GaAl4B3N8 (P3m1)

The starting structure is that of BN (P6_3/mmc), with 1/2 of the B replaced by Al and 1/8 of the B replaced by Ga in one ordered arrangement.

The geometry is from r2SCAN+D3(BJ) (VASP, 520 eV cutoff) under symmetry constraints. Single-point runs followed with G0W0@r2SCAN (VASP).

Computing times, on virtual CPUs of a shared Intel Xeon server
Method | k-points | One run
r2SCAN+D3(BJ) (VASP) | 13×13×1 | 4.6 min on 1 CPU
r2SCAN-L (VASP) | 13×13×1 | 7.5 min on 1 CPU
r2SCAN (VASP) | 13×13×1 | 22 min on 1 CPU
HSE06+D3(BJ) (VASP) | 7×7×1 | 10 min on 12 CPUs
N12-SX (VASP) | 7×7×1 | 9.7 min on 12 CPUs
G0W0@r2SCAN (VASP) | 6×6×1 | 61 min on 16 CPUs
evGW@r2SCAN (VASP) | 6×6×1 | 24 min on 16 CPUs
One run is the wall time to compute the 16-atom cell from scratch, at fixed geometry with those k-points, plus any analysis of its bands, orbitals and charges, which differs between methods.

A machine-learned potential finds that this structure, once disturbed, distorts and gains at least 510 meV per atom. The G0W0@r2SCAN gap is rough, as its basis and k-mesh aren't fully converged.

The crystal is trigonal (P3m1). Its primitive cell in POSCAR format:
GaAl4B3N8
1.0
2.9401 0 0
-1.47 2.5462 0
0 0 28.0042
B N Al Ga
3 8 4 1
Direct
0 0 0.1818
0 0 0.9375
0 0 0.8184
0.6667 0.3333 0.0635
0.3333 0.6667 0.182
0.6667 0.3333 0.3063
0.3333 0.6667 0.4363
0.6667 0.3333 0.5655
0.3333 0.6667 0.6955
0.6667 0.3333 0.8187
0.3333 0.6667 0.9377
0 0 0.4354
0 0 0.3055
0 0 0.6944
0 0 0.5647
0 0 0.0568

Property | Method and value
Band gap (eV) | r2SCAN+D3(BJ) gives 1.19, G0W0@r2SCAN gives 2.27
Formation energy (eV/atom) | r2SCAN+D3(BJ) gives −0.506
Volume per atom (Å³) | r2SCAN+D3(BJ) gives 13.10
Harmonic-mean electron mass (m_e) | r2SCAN+D3(BJ) gives 0.878

In r2SCAN+D3(BJ) the gap is indirect; the conduction edge is mainly B p. evGW@r2SCAN tends to overestimate gaps. The self-consistent evGW@r2SCAN in the program VASP gives a band gap of 2.65 eV. The machine-learned potential PET-OMAD-S+D3(BJ) has no result, as it relaxes the crystal to another structure.